Relaxed structures: TaMoN2

In TaMoN2, a fraction x of the Mo atoms was replaced by W. Every composition used one cell of 12 atoms with 3 of these sites, and the atoms and the lattice relaxed.

TaWN2 (P-6), relaxed in PBEsol (VASP):
{"group": "P-6", "cell": {"a": 5.153, "c": 5.769}, "sites": [["N", "6l", 0.0013, 0.389, 0.2522], ["Ta", "1c", "1/3", "2/3", 0], ["Ta", "1e", "2/3", "1/3", 0], ["Ta", "1f", "2/3", "1/3", 0.5], ["W", "1d", "1/3", "2/3", 0.5], ["W", "2g", 0, 0, 0.2792]]}
